Relaxed structures from a DFT study of O on As's site in AlAs (F-43m)

They can include metastable forms and reference structures, such as a clean host or a free molecule. Learned potentials proposed many of the starting structures, and made any amorphous part.

A periodic cell (Al27As26O, charge +1), relaxed in r2SCAN:
54
Lattice="-8.5181 0 8.5181 0 8.5181 8.5181 -8.5181 8.5181 0" pbc="T T T"
Al -8.379 8.644 0.348
Al -6.023 8.644 2.701
Al -8.383 11.005 2.705
As -4.256 4.272 4.231
As -7.175 7.113 4.238
As -9.928 9.875 4.245
Al -2.773 2.88 5.609
Al -5.655 5.747 5.606
Al -8.563 8.477 5.736
Al -5.694 11.336 5.677
As -7.125 4.319 7.033
As -12.721 9.932 7.041
As -9.984 7.06 7.148
As -4.258 7.117 7.092
As -7.116 9.919 7.104
As -9.911 12.789 7.092
Al -5.334 3.199 8.167
Al -2.772 5.745 8.488
Al -5.689 8.517 8.525
Al -8.515 11.346 8.524
Al -2.838 11.336 8.534
Al -5.692 14.192 8.53
Al -8.53 5.662 8.554
Al -11.377 8.514 8.558
As -7.102 7.09 9.939
As -9.939 9.933 9.941
As -9.856 4.144 9.96
As -12.891 7.181 9.956
As -4.269 9.92 9.953
As -12.716 12.834 9.958
As -7.113 12.77 9.95
As -9.922 15.629 10.008
O -15.948 9.598 10.271
Al -11.347 5.681 11.342
Al -5.716 5.661 11.366
Al -8.517 8.51 11.355
Al -11.373 11.31 11.364
Al -5.687 11.346 11.354
Al -8.559 14.13 11.394
Al -11.419 16.993 11.399
As -12.89 9.911 12.693
As -15.638 12.663 12.694
As -9.936 7.103 12.775
As -7.104 9.932 12.778
As -9.982 12.728 12.818
As -12.829 15.576 12.823
Al -8.502 5.682 14.186
Al -11.354 8.526 14.194
Al -5.72 8.513 14.216
Al -8.528 11.311 14.21
Al -11.395 14.159 14.234
As -12.806 12.743 15.645
As -9.855 9.909 15.73
As -15.637 15.698 15.731

A periodic cell (Al27As26O, charge -1), relaxed in r2SCAN:
54
Lattice="-8.5181 0 8.5181 0 8.5181 8.5181 -8.5181 8.5181 0" pbc="T T T"
Al -8.365 8.473 0.32
Al -5.999 8.475 2.685
Al -5.674 2.827 2.853
Al -11.329 8.532 2.89
As -9.785 10.004 4.102
As -4.24 4.263 4.245
As -7.155 7.044 4.277
Al -8.57 8.532 5.647
Al -11.314 11.339 5.635
Al -8.515 2.831 5.75
Al -11.384 5.688 5.705
Al -5.655 5.697 5.655
Al -14.204 8.578 5.774
As -7.12 4.361 7.068
As -4.252 7.125 7.086
As -10.008 7.167 7.11
As -7.114 9.937 7.081
As -9.924 12.783 7.078
As -12.893 10.086 7.215
Al -11.311 2.84 8.543
Al -8.562 5.734 8.504
Al -2.815 5.703 8.488
Al -5.681 8.54 8.516
Al -11.454 8.576 8.524
Al -8.532 11.347 8.511
Al -5.673 14.147 8.512
Al -5.933 3.043 8.773
As -9.831 4.201 9.948
As -12.847 7.11 9.942
As -7.103 7.135 9.939
As -9.969 9.954 9.944
As -4.246 9.935 9.951
As -7.113 12.751 9.953
As -12.749 12.884 9.952
As -9.955 15.563 9.996
O -15.919 9.226 10.237
Al -16.445 11.07 10.769
Al -11.322 5.654 11.329
Al -11.432 11.353 11.35
Al -5.665 5.737 11.398
Al -8.528 8.54 11.36
Al -8.569 14.108 11.41
As -12.916 9.878 12.665
As -15.626 12.727 12.67
As -9.94 7.109 12.776
As -7.11 9.949 12.804
As -9.999 12.71 12.837
As -12.791 15.684 12.848
Al -14.223 11.362 14.148
Al -11.358 8.547 14.191
Al -17.009 14.175 14.161
As -12.771 12.731 15.611
As -15.62 15.628 15.684
As -9.832 9.873 15.751

A periodic cell (Al27As26O, atomic moments summing to 0.3 μB), relaxed in r2SCAN:
54
Lattice="-8.5181 0 8.5181 0 8.5181 8.5181 -8.5181 8.5181 0" pbc="T T T"
Al -2.829 2.825 0.012
Al -5.691 5.682 0.009
Al -8.363 8.654 0.338
Al -6.015 8.652 2.689
Al -8.358 11.012 2.681
As -4.254 4.273 4.232
As -7.144 7.111 4.241
As -9.917 9.897 4.236
Al -2.787 2.874 5.624
Al -5.657 5.726 5.63
Al -8.513 2.826 5.708
Al -14.202 8.528 5.706
Al -8.551 8.484 5.713
Al -5.692 11.343 5.668
As -7.082 4.307 7.051
As -9.971 7.071 7.135
As -4.254 7.121 7.091
As -7.114 9.926 7.104
As -12.735 9.972 7.053
As -9.911 12.792 7.088
Al -5.601 2.929 8.435
Al -8.514 5.652 8.525
Al -2.79 5.727 8.492
Al -11.388 8.528 8.521
Al -5.688 8.514 8.525
Al -8.524 11.348 8.524
As -7.103 7.089 9.94
As -9.951 9.935 9.94
As -4.267 9.925 9.949
As -12.734 12.823 9.914
As -7.111 12.771 9.948
As -9.853 4.161 9.957
As -12.876 7.185 9.95
As -9.919 15.631 9.982
O -15.972 9.556 10.298
Al -11.351 5.684 11.335
Al -11.39 11.345 11.348
Al -8.515 8.52 11.351
Al -5.687 11.347 11.36
Al -14.204 14.17 11.35
Al -8.551 14.153 11.39
Al -11.393 17.002 11.388
As -12.879 9.914 12.69
As -15.636 12.68 12.691
As -9.935 7.107 12.772
As -7.103 9.935 12.787
As -9.97 12.735 12.807
As -12.815 15.588 12.808
Al -11.355 8.536 14.194
Al -17.014 14.203 14.186
Al -11.382 14.169 14.22
As -12.799 12.754 15.637
As -9.854 9.913 15.717
As -15.631 15.702 15.713

A periodic cell (Al27As26O, charge -1), relaxed in r2SCAN:
54
Lattice="-8.5181 0 8.5181 0 8.5181 8.5181 -8.5181 8.5181 0" pbc="T T T"
As -4.286 4.24 4.229
As -7.081 7.186 4.169
As -9.881 9.925 4.16
Al -2.864 2.795 5.648
Al -0.013 5.626 5.627
Al -8.538 8.506 5.648
Al -2.868 8.479 5.647
Al -5.721 5.651 5.661
As -9.936 7.084 7.095
As -4.29 7.069 7.073
As -7.113 9.932 7.081
As -9.965 12.747 7.06
As -7.074 4.148 7.177
As -12.864 9.922 7.156
Al -8.53 5.621 8.504
Al -2.88 5.627 8.494
Al -11.377 8.503 8.5
Al -5.698 8.498 8.499
Al -8.534 11.354 8.498
Al -8.513 0.192 8.552
Al -14.41 11.065 8.849
As -7.109 7.074 9.922
As -12.86 7.181 9.95
As -9.947 9.933 9.924
As -4.278 9.928 9.913
As -12.829 12.712 9.917
As -7.12 12.793 9.914
As -9.965 15.629 9.858
As -9.86 4.147 9.954
O -15.057 10.306 10.463
Al -16.704 11.032 11.093
Al -11.371 5.648 11.311
Al -8.532 8.495 11.337
Al -2.842 8.493 11.325
Al -14.264 8.827 11.275
Al -5.711 11.344 11.325
Al -8.535 14.253 11.31
Al -11.343 11.383 11.36
Al -14.202 14.16 11.356
As -9.962 7.068 12.744
As -15.646 12.694 12.701
As -7.121 9.927 12.759
As -12.745 9.971 12.803
As -9.912 12.814 12.767
As -12.794 15.617 12.768
Al -5.716 8.494 14.203
Al -14.197 11.381 14.198
Al -8.535 11.351 14.201
Al -11.367 14.201 14.186
As -10.016 9.933 15.54
As -12.795 12.814 15.633
As -15.708 15.637 15.602
Al -11.359 11.356 17.014
Al -14.244 14.255 17.015

A periodic cell (Al64As63O, charge +1), relaxed in r2SCAN:
128
Lattice="-11.3574 0 11.3574 0 11.3574 11.3574 -11.3574 11.3574 0" pbc="T T T"
Al -5.675 5.678 0.006
Al -8.522 8.527 0.005
Al -11.208 11.499 0.342
Al -8.857 11.498 2.693
Al -11.209 13.851 2.693
As -4.239 4.257 4.237
As -7.098 7.116 4.236
As -9.979 9.956 4.238
As -12.756 12.734 4.239
Al -2.804 2.847 5.644
Al -5.653 5.701 5.643
Al -8.508 8.551 5.643
Al -8.509 2.845 5.662
Al -11.384 11.327 5.712
As -7.078 4.279 7.065
As -9.944 7.132 7.064
As -4.244 7.109 7.085
As -12.801 9.914 7.128
As -7.099 9.958 7.08
As -15.583 12.771 7.066
As -9.943 12.769 7.092
As -12.754 15.615 7.079
Al -5.615 2.876 8.455
Al -8.481 5.74 8.454
Al -2.802 5.701 8.493
Al -11.361 8.506 8.533
Al -5.653 8.55 8.494
Al -14.207 11.353 8.535
Al -8.52 11.362 8.518
Al -11.35 14.192 8.515
Al -5.673 14.188 8.514
Al -8.523 17.036 8.515
As -9.951 4.315 9.878
As -7.078 7.13 9.918
As -9.94 9.939 9.934
As -4.24 9.958 9.94
As -18.398 12.767 9.882
As -12.774 12.775 9.934
As -7.096 12.778 9.935
As -15.582 15.637 9.918
As -9.936 15.617 9.936
As -12.753 18.474 9.939
As -12.78 7.08 9.954
As -15.635 9.934 9.955
Al -8.171 3.188 11.01
Al -5.614 5.74 11.321
Al -8.509 8.533 11.35
Al -2.803 8.551 11.349
Al -14.18 14.203 11.349
Al -14.181 2.832 11.363
Al -11.357 5.675 11.385
Al -14.203 8.509 11.366
Al -17.036 11.357 11.387
Al -11.355 11.358 11.359
Al -5.677 11.362 11.36
Al -8.517 14.196 11.357
Al -11.35 17.035 11.36
As -12.664 4.134 12.79
As -15.617 7.097 12.79
As -9.927 7.106 12.766
As -12.775 9.935 12.772
As -7.094 9.94 12.78
As -18.578 10.047 12.786
As -15.604 12.784 12.769
As -9.936 12.778 12.776
As -4.25 12.769 12.783
As -12.775 15.619 12.78
As -7.096 15.617 12.776
As -18.396 15.672 12.79
As -15.581 18.488 12.784
As -9.943 18.461 12.784
As -12.756 21.314 12.82
O -21.621 12.444 13.105
Al -14.14 5.635 14.181
Al -8.545 5.675 14.196
Al -11.349 8.523 14.19
Al -5.693 8.506 14.2
Al -17.075 8.572 14.181
Al -14.185 11.36 14.19
Al -8.519 11.358 14.195
Al -17.036 14.163 14.197
Al -11.356 14.193 14.196
Al -5.674 14.192 14.189
Al -14.206 17.018 14.2
Al -8.52 17.035 14.19
Al -11.384 19.841 14.225
Al -14.228 22.684 14.226
As -18.578 12.763 15.505
As -21.306 15.492 15.506
As -12.761 7.093 15.601
As -9.932 9.936 15.616
As -15.617 9.951 15.601
As -12.777 12.78 15.618
As -7.093 12.775 15.613
As -15.634 15.599 15.619
As -9.94 15.619 15.615
As -18.471 18.437 15.62
As -12.801 18.427 15.64
As -15.646 21.272 15.641
Al -14.185 8.525 17.025
Al -17.076 11.368 16.98
Al -11.35 11.36 17.027
Al -5.695 11.353 17.047
Al -19.879 14.189 17.023
Al -14.203 14.185 17.043
Al -22.698 16.993 16.98
Al -17.047 17.022 17.044
Al -11.36 17.019 17.046
Al -19.883 19.867 17.043
Al -14.213 19.858 17.053
As -9.928 12.785 18.444
As -12.761 9.951 18.458
As -15.615 12.758 18.456
As -18.467 15.603 18.455
As -12.779 15.599 18.474
As -15.63 18.442 18.469
As -21.308 18.454 18.457
As -18.473 21.291 18.475
Al -14.139 11.368 19.918
Al -8.546 11.358 19.877
Al -11.357 14.164 19.876
Al -14.204 17.023 19.887
Al -22.697 19.93 19.916
Al -17.047 19.867 19.887
As -15.614 15.603 21.306
As -18.467 18.455 21.307
As -12.665 12.762 21.419
As -21.303 21.405 21.419

A periodic cell (Al64As63O, charge -1), relaxed in r2SCAN:
128
Lattice="-11.3574 0 11.3574 0 11.3574 11.3574 -11.3574 11.3574 0" pbc="T T T"
Al -5.659 5.663 0.003
Al -11.204 11.312 0.326
Al -8.843 11.313 2.687
Al -5.659 2.825 2.836
Al -5.703 8.531 2.829
Al -14.151 11.376 2.89
As -12.588 12.848 4.069
As -4.219 4.243 4.236
As -7.089 7.082 4.254
As -9.987 9.879 4.288
Al -11.409 11.376 5.633
Al -14.096 14.15 5.579
Al -8.516 2.835 5.695
Al -5.644 5.661 5.659
Al -14.213 8.516 5.696
Al -8.512 8.507 5.67
Al -17.035 11.37 5.712
As -7.086 4.27 7.09
As -9.949 7.117 7.087
As -4.245 7.102 7.084
As -7.102 9.95 7.079
As -12.802 9.96 7.098
As -15.609 12.819 7.091
As -9.945 12.77 7.067
As -12.753 15.601 7.057
Al -14.206 5.679 8.531
Al -8.5 5.718 8.489
Al -2.819 5.661 8.482
Al -17.05 8.525 8.532
Al -11.371 8.54 8.508
Al -5.659 8.544 8.498
Al -14.23 11.37 8.519
Al -8.528 11.368 8.503
Al -11.354 14.183 8.499
Al -8.519 17.021 8.5
Al -11.347 19.888 8.542
Al -11.341 2.836 8.584
Al -5.729 2.841 8.568
Al -19.879 11.411 8.606
As -9.938 4.356 9.895
As -12.811 7.144 9.929
As -7.081 7.134 9.92
As -9.94 9.949 9.933
As -4.24 9.949 9.941
As -12.787 12.781 9.932
As -7.096 12.772 9.935
As -15.607 15.628 9.924
As -9.939 15.605 9.93
As -12.773 18.44 9.928
As -15.671 9.98 9.957
As -18.604 12.907 10.087
Al -11.391 5.706 11.335
Al -5.648 5.719 11.338
Al -14.137 2.842 11.38
Al -14.235 8.546 11.358
Al -8.518 8.526 11.357
Al -17.122 11.411 11.361
Al -11.366 11.363 11.353
Al -5.663 11.367 11.366
Al -14.212 14.194 11.355
Al -8.516 14.192 11.355
Al -11.361 17.017 11.358
Al -8.512 19.84 11.352
Al -14.188 19.865 11.352
Al -8.783 3.035 11.624
As -12.646 4.175 12.785
As -15.606 7.088 12.788
As -9.934 7.105 12.773
As -12.786 9.948 12.777
As -7.093 9.948 12.779
As -18.535 9.964 12.779
As -15.643 12.786 12.779
As -9.939 12.777 12.778
As -4.228 12.769 12.784
As -12.791 15.607 12.782
As -7.09 15.605 12.779
As -18.413 15.716 12.777
As -9.946 18.432 12.786
As -15.606 18.474 12.789
As -12.804 21.235 12.828
O -21.604 12.044 13.085
Al -22.083 13.913 13.566
Al -14.121 5.621 14.161
Al -11.351 8.523 14.19
Al -14.208 11.369 14.19
Al -8.514 11.364 14.205
Al -17.101 14.195 14.18
Al -11.363 14.192 14.202
Al -14.23 17.006 14.208
Al -8.518 17.017 14.201
Al -19.852 17.065 14.232
Al -11.397 19.804 14.239
Al -17.025 19.898 14.211
As -18.611 12.724 15.475
As -21.302 15.535 15.485
As -12.765 7.094 15.603
As -15.627 9.944 15.605
As -9.937 9.948 15.624
As -12.786 12.78 15.625
As -7.092 12.78 15.627
As -15.656 15.585 15.628
As -9.943 15.606 15.631
As -15.615 21.317 15.642
As -12.818 18.399 15.658
As -18.447 18.503 15.652
Al -14.186 8.523 17.025
Al -17.098 11.374 16.967
Al -11.35 11.37 17.048
Al -19.898 14.201 16.977
Al -22.678 16.981 16.96
Al -17.048 17.037 17.046
Al -14.214 14.189 17.053
Al -11.368 17.006 17.07
Al -19.876 19.905 17.074
As -18.463 15.588 18.439
As -21.304 18.446 18.446
As -12.766 9.944 18.466
As -15.62 12.744 18.458
As -9.94 12.785 18.484
As -12.788 15.585 18.495
As -15.633 18.456 18.473
As -18.475 21.338 18.511
Al -14.129 11.374 19.935
Al -17.029 14.187 19.868
As -15.599 15.588 21.303
As -18.451 18.425 21.292
As -21.297 21.32 21.374
As -12.637 12.721 21.45

A periodic cell (Al64As63O, atomic moments summing to 0.3 μB), relaxed in r2SCAN:
128
Lattice="-11.3574 0 11.3574 0 11.3574 11.3574 -11.3574 11.3574 0" pbc="T T T"
Al -11.199 11.506 0.342
Al -8.857 11.506 2.684
Al -11.198 13.854 2.682
As -4.237 4.26 4.237
As -7.097 7.119 4.237
As -9.968 9.955 4.24
As -12.754 12.746 4.237
Al -2.806 2.841 5.646
Al -5.656 5.699 5.646
Al -8.514 8.546 5.648
Al -8.51 2.846 5.677
Al -11.357 5.669 5.693
Al -11.382 11.329 5.7
Al -17.044 11.356 5.692
As -7.076 4.283 7.068
As -9.933 7.124 7.073
As -4.244 7.112 7.084
As -12.797 9.918 7.123
As -7.098 9.959 7.078
As -15.591 12.783 7.073
As -9.943 12.771 7.088
As -12.754 15.617 7.076
Al -11.34 2.836 8.543
Al -5.641 2.871 8.481
Al -14.196 5.67 8.526
Al -8.488 5.715 8.481
Al -2.805 5.699 8.496
Al -17.044 8.518 8.526
Al -11.358 8.504 8.527
Al -5.657 8.549 8.497
Al -19.874 11.376 8.541
Al -14.21 11.356 8.527
Al -8.522 11.361 8.515
Al -11.352 14.192 8.514
As -9.909 4.301 9.895
As -7.076 7.128 9.915
As -9.938 9.936 9.935
As -4.238 9.959 9.938
As -18.415 12.809 9.897
As -12.779 12.777 9.934
As -7.095 12.777 9.935
As -15.585 15.64 9.915
As -9.936 15.619 9.935
As -12.754 18.477 9.936
As -12.777 7.083 9.954
As -15.632 9.939 9.954
Al -8.451 2.908 11.29
Al -5.641 5.715 11.327
Al -8.51 8.519 11.35
Al -14.194 14.204 11.35
Al -14.173 2.834 11.362
Al -17.031 5.681 11.36
Al -11.34 5.655 11.358
Al -19.878 8.537 11.361
Al -14.202 8.512 11.362
Al -2.807 8.547 11.355
Al -17.059 11.376 11.357
Al -11.356 11.358 11.355
Al -5.674 11.361 11.362
Al -8.515 14.198 11.356
Al -11.353 17.038 11.361
As -18.414 15.658 12.748
As -12.663 4.143 12.79
As -15.618 7.098 12.789
As -9.929 7.096 12.767
As -12.776 9.938 12.774
As -7.095 9.936 12.777
As -18.572 10.051 12.785
As -15.619 12.787 12.769
As -9.935 12.779 12.775
As -4.247 12.771 12.783
As -12.779 15.62 12.778
As -7.095 15.619 12.776
As -15.591 18.482 12.772
As -9.942 18.465 12.782
As -12.756 21.313 12.809
O -21.683 12.377 13.168
Al -14.137 5.635 14.175
Al -11.346 8.518 14.186
Al -17.078 8.576 14.175
Al -14.195 11.368 14.186
Al -8.515 11.358 14.196
Al -17.061 14.194 14.18
Al -11.356 14.198 14.196
Al -5.673 14.192 14.192
Al -19.875 17.013 14.179
Al -14.211 17.026 14.197
Al -8.521 17.038 14.192
Al -17.044 19.862 14.198
Al -11.382 19.85 14.223
Al -14.217 22.687 14.223
As -18.574 12.764 15.504
As -21.306 15.502 15.503
As -12.762 7.093 15.602
As -9.934 9.938 15.616
As -15.62 9.953 15.602
As -12.776 12.78 15.616
As -7.094 12.778 15.618
As -15.632 15.599 15.615
As -9.938 15.62 15.618
As -18.472 18.441 15.616
As -12.797 18.43 15.637
As -15.64 21.275 15.637
Al -14.185 8.528 17.025
Al -17.079 11.377 16.978
Al -11.345 11.367 17.035
Al -19.88 14.192 17.013
Al -14.202 14.191 17.041
Al -22.692 16.993 16.977
Al -17.044 17.027 17.035
Al -19.879 19.87 17.042
Al -14.212 19.859 17.052
As -12.762 9.953 18.46
As -15.617 12.765 18.456
As -9.929 12.787 18.459
As -18.465 15.606 18.45
As -12.776 15.599 18.472
As -15.63 18.442 18.47
As -21.306 18.455 18.457
As -18.472 21.297 18.471
Al -14.138 11.377 19.919
Al -17.031 14.193 19.872
Al -19.877 17.039 19.871
Al -22.692 19.934 19.918
As -15.61 15.606 21.305
As -18.464 18.46 21.304
As -12.664 12.762 21.414
As -21.303 21.408 21.412

A periodic cell (Al27As26O, charge +1), relaxed in r2SCAN:
54
Lattice="-8.5181 0 8.5181 0 8.5181 8.5181 -8.5181 8.5181 0" pbc="T T T"
Al -5.672 2.85 2.82
Al -2.852 0.029 2.861
Al -8.501 5.67 2.858
As -4.26 4.282 4.232
As -7.131 7.154 4.235
As -9.89 9.926 4.24
Al -2.797 2.867 5.613
Al -5.666 5.742 5.619
Al -11.359 5.698 5.713
Al -8.539 8.508 5.72
As -7.127 4.309 7.054
As -4.264 7.121 7.093
As -12.751 9.936 7.063
As -7.098 9.955 7.102
As -9.933 12.783 7.086
As -9.952 7.102 7.151
Al -5.44 3.104 8.279
Al -0.222 8.319 8.305
Al -2.83 5.698 8.482
Al -5.686 8.537 8.519
Al -8.512 11.367 8.517
Al -11.334 2.868 8.564
Al -14.184 5.705 8.554
Al -8.529 5.675 8.56
Al -11.379 8.522 8.559
As -7.091 7.107 9.939
As -4.252 9.944 9.935
As -9.939 9.957 9.933
As -7.1 12.793 9.937
As -9.814 4.16 9.999
As -12.894 7.224 9.982
As -12.748 12.815 9.973
As -9.948 15.615 9.973
O -15.61 9.937 10.571
Al -11.353 5.691 11.325
Al -8.518 8.528 11.337
Al -14.463 8.787 11.307
Al -16.756 11.089 11.313
Al -5.691 5.706 11.381
Al -11.34 11.349 11.376
As -9.938 7.113 12.752
As -12.82 9.979 12.755
As -7.099 9.954 12.752
As -15.592 12.746 12.756
As -9.95 12.801 12.79
As -12.772 15.631 12.793
Al -8.533 5.648 14.139
Al -11.399 8.516 14.141
Al -5.694 8.544 14.165
Al -14.174 11.391 14.233
Al -8.508 11.36 14.157
As -9.964 9.981 15.583
As -15.6 15.608 15.589
As -12.756 12.804 15.663

A periodic cell (Al27As26O, charge +1), relaxed in r2SCAN:
54
Lattice="-8.5181 0 8.5181 0 8.5181 8.5181 -8.5181 8.5181 0" pbc="T T T"
Al -5.664 2.879 2.824
Al -2.872 0.017 2.86
Al -5.513 8.391 3.008
As -4.237 4.301 4.242
As -9.908 9.954 4.21
As -7.127 7.132 4.26
Al -2.762 2.906 5.625
Al -5.71 0.037 5.694
Al -11.382 5.72 5.677
Al -5.631 5.734 5.659
Al -8.534 8.571 5.693
As -7.125 4.331 7.059
As -9.945 7.132 7.093
As -4.24 7.15 7.097
As -12.723 9.966 7.059
As -7.087 9.973 7.086
As -9.895 12.83 7.091
Al -5.416 3.145 8.258
Al -11.381 2.899 8.492
Al -14.222 5.736 8.5
Al -8.527 5.733 8.531
Al -2.765 5.771 8.497
Al -11.315 8.572 8.529
Al -5.666 8.569 8.516
Al -8.485 11.4 8.508
Al -16.955 8.81 8.795
As -9.897 4.244 9.911
As -12.748 7.128 9.916
As -7.084 7.141 9.923
As -9.901 9.985 9.933
As -4.249 9.979 9.933
As -7.087 12.826 9.938
O -16.187 9.928 9.972
As -12.719 12.856 9.959
As -9.905 15.706 9.964
Al -16.961 11.107 11.089
Al -11.311 11.385 11.345
Al -8.532 14.218 11.337
Al -11.286 5.682 11.364
Al -5.707 5.707 11.362
Al -8.485 8.558 11.351
As -15.656 12.708 12.653
As -9.902 7.146 12.772
As -12.745 10.003 12.788
As -7.082 9.989 12.77
As -9.941 12.824 12.785
As -12.82 15.647 12.793
Al -8.474 5.721 14.185
Al -11.293 8.547 14.232
Al -14.227 11.414 14.172
Al -8.525 11.375 14.177
As -12.813 12.831 15.597
As -9.896 10 15.668
As -15.65 15.771 15.725

A periodic cell (Al27As26O, charge +1), relaxed in HSE06:
54
Lattice="-8.5181 0 8.5181 0 8.5181 8.5181 -8.5181 8.5181 0" pbc="T T T"
Al -2.833 2.826 0.014
Al -8.379 8.644 0.347
Al -6.024 8.645 2.701
Al -8.381 11.005 2.702
As -4.259 4.266 4.224
As -7.166 7.113 4.243
As -9.927 9.88 4.245
Al -2.776 2.881 5.612
Al -5.645 5.744 5.61
Al -8.563 8.475 5.734
Al -5.693 11.344 5.672
As -7.133 4.323 7.023
As -12.718 9.921 7.038
As -9.982 7.056 7.149
As -4.261 7.129 7.096
As -7.113 9.921 7.092
As -9.905 12.784 7.093
Al -5.31 3.225 8.143
Al -2.774 5.744 8.48
Al -5.692 8.525 8.529
Al -8.507 11.344 8.523
Al -5.69 14.189 8.529
Al -8.534 5.656 8.563
Al -11.375 8.507 8.565
As -7.104 7.092 9.941
As -9.938 9.937 9.941
As -4.256 9.921 9.95
As -9.863 4.144 9.975
As -12.899 7.178 9.959
As -12.706 12.838 9.967
As -7.115 12.777 9.953
As -9.926 15.63 10.002
O -15.946 9.599 10.267
Al -11.352 5.685 11.342
Al -5.687 11.343 11.344
Al -5.726 5.655 11.37
Al -8.517 8.514 11.356
Al -11.375 11.301 11.375
Al -8.559 14.138 11.396
Al -11.417 16.992 11.401
As -12.897 9.9 12.701
As -15.655 12.661 12.701
As -9.932 7.101 12.77
As -7.104 9.938 12.777
As -9.979 12.73 12.816
As -12.832 15.573 12.819
Al -8.502 5.686 14.19
Al -11.351 8.521 14.19
Al -5.727 8.507 14.214
Al -8.539 11.301 14.213
Al -11.394 14.159 14.231
As -12.803 12.746 15.642
As -9.865 9.899 15.736
As -15.638 15.695 15.738

A periodic cell (Al27As26O, charge -1), relaxed in HSE06:
54
Lattice="-8.5181 0 8.5181 0 8.5181 8.5181 -8.5181 8.5181 0" pbc="T T T"
Al -8.364 8.473 0.322
Al -6.002 8.476 2.683
Al -11.32 8.548 2.906
As -9.777 10.041 4.095
As -4.236 4.255 4.245
As -7.159 7.054 4.284
Al -8.586 8.548 5.639
Al -11.317 11.321 5.638
Al -11.386 5.685 5.707
Al -5.65 5.698 5.651
Al -8.52 2.827 5.753
Al -14.199 8.578 5.779
As -7.114 4.358 7.066
As -4.252 7.13 7.087
As -10.005 7.167 7.109
As -7.111 9.937 7.074
As -9.924 12.774 7.073
As -12.902 10.098 7.222
Al -11.299 2.844 8.546
Al -8.57 5.722 8.504
Al -2.811 5.701 8.484
Al -5.685 8.54 8.521
Al -11.459 8.578 8.517
Al -8.529 11.342 8.512
Al -5.668 14.149 8.507
Al -5.937 3.039 8.776
As -12.848 7.114 9.943
As -7.104 7.12 9.939
As -9.972 9.95 9.945
As -4.238 9.935 9.949
As -12.749 12.881 9.948
As -9.824 4.196 9.968
As -7.112 12.756 9.951
As -9.962 15.571 10
O -15.918 9.224 10.236
Al -16.429 11.076 10.752
Al -11.325 5.654 11.328
Al -8.524 8.537 11.359
Al -11.435 11.348 11.354
Al -5.674 11.341 11.367
Al -8.569 14.115 11.41
Al -14.183 14.245 11.407
As -12.92 9.873 12.665
As -15.646 12.722 12.662
As -9.941 7.108 12.776
As -7.109 9.948 12.809
As -9.998 12.711 12.835
As -12.788 15.687 12.845
Al -14.227 11.367 14.137
Al -11.356 8.552 14.189
Al -17.009 14.174 14.162
As -12.771 12.72 15.611
As -15.623 15.63 15.686
As -9.832 9.866 15.754

A periodic cell (Al27As26O, net moment 1 μB), relaxed in HSE06:
54
Lattice="-8.5181 0 8.5181 0 8.5181 8.5181 -8.5181 8.5181 0" pbc="T T T"
Al -2.824 2.828 0.013
Al -5.688 5.682 0.006
Al -8.364 8.653 0.335
Al -6.012 8.65 2.691
Al -8.357 11.018 2.681
As -4.25 4.272 4.233
As -7.143 7.108 4.242
As -9.913 9.898 4.232
Al -2.788 2.867 5.627
Al -5.657 5.721 5.633
Al -8.52 2.819 5.71
Al -14.207 8.525 5.71
Al -8.553 8.481 5.713
Al -5.694 11.347 5.663
As -7.094 4.307 7.048
As -9.973 7.069 7.139
As -4.253 7.122 7.09
As -7.111 9.927 7.098
As -12.736 9.967 7.056
As -9.912 12.792 7.086
Al -5.6 2.936 8.432
Al -8.519 5.65 8.532
Al -2.793 5.723 8.493
Al -11.391 8.525 8.528
Al -5.686 8.518 8.524
Al -8.521 11.35 8.52
As -7.102 7.091 9.939
As -9.948 9.937 9.937
As -4.261 9.927 9.95
As -12.731 12.821 9.924
As -7.11 12.775 9.947
As -9.856 4.162 9.969
As -12.881 7.181 9.954
As -9.92 15.63 9.981
O -15.977 9.547 10.305
Al -11.351 5.687 11.335
Al -8.515 8.523 11.352
Al -11.392 11.337 11.354
Al -5.684 11.35 11.358
Al -14.211 14.166 11.353
Al -8.554 14.15 11.392
Al -11.394 16.999 11.391
As -12.883 9.908 12.696
As -15.648 12.682 12.694
As -9.935 7.108 12.771
As -7.101 9.937 12.787
As -9.974 12.733 12.809
As -12.821 15.586 12.809
Al -11.355 8.536 14.192
Al -17.015 14.207 14.188
Al -11.384 14.17 14.221
As -12.798 12.75 15.636
As -9.858 9.906 15.72
As -15.635 15.699 15.717

A periodic cell (Al27As26O, charge +1), relaxed in DD-RSH-CAM:
54
Lattice="-8.5181 0 8.5181 0 8.5181 8.5181 -8.5181 8.5181 0" pbc="T T T"
Al -2.833 2.826 0.014
Al -8.373 8.65 0.353
Al -6.03 8.65 2.695
Al -8.375 10.999 2.696
As -4.258 4.267 4.224
As -7.166 7.116 4.24
As -9.924 9.88 4.242
Al -2.775 2.88 5.611
Al -5.646 5.745 5.609
Al -8.564 8.474 5.735
Al -5.693 11.345 5.672
As -7.134 4.324 7.023
As -12.717 9.921 7.038
As -4.26 7.129 7.096
As -7.113 9.922 7.092
As -9.905 12.785 7.092
As -9.982 7.056 7.15
Al -5.315 3.22 8.148
Al -2.772 5.745 8.481
Al -5.692 8.525 8.529
Al -8.508 11.344 8.523
Al -5.69 14.189 8.529
Al -8.534 5.654 8.564
Al -11.376 8.506 8.566
As -7.104 7.092 9.941
As -9.937 9.937 9.941
As -4.255 9.921 9.949
As -9.861 4.141 9.977
As -12.902 7.18 9.96
As -12.706 12.839 9.968
As -7.115 12.777 9.953
As -9.923 15.633 10.002
O -15.945 9.6 10.266
Al -11.352 5.685 11.34
Al -5.686 11.343 11.345
Al -5.727 5.653 11.371
Al -8.517 8.514 11.356
Al -11.376 11.3 11.376
Al -8.56 14.137 11.396
Al -11.417 16.991 11.402
As -12.9 9.899 12.699
As -15.657 12.659 12.699
As -9.932 7.101 12.77
As -7.104 9.938 12.777
As -9.979 12.729 12.816
As -12.833 15.573 12.82
Al -11.351 8.523 14.19
Al -5.728 8.506 14.215
Al -8.54 11.3 14.214
Al -17.019 14.204 14.19
Al -11.394 14.159 14.231
As -12.803 12.746 15.642
As -9.862 9.897 15.738
As -15.64 15.697 15.741
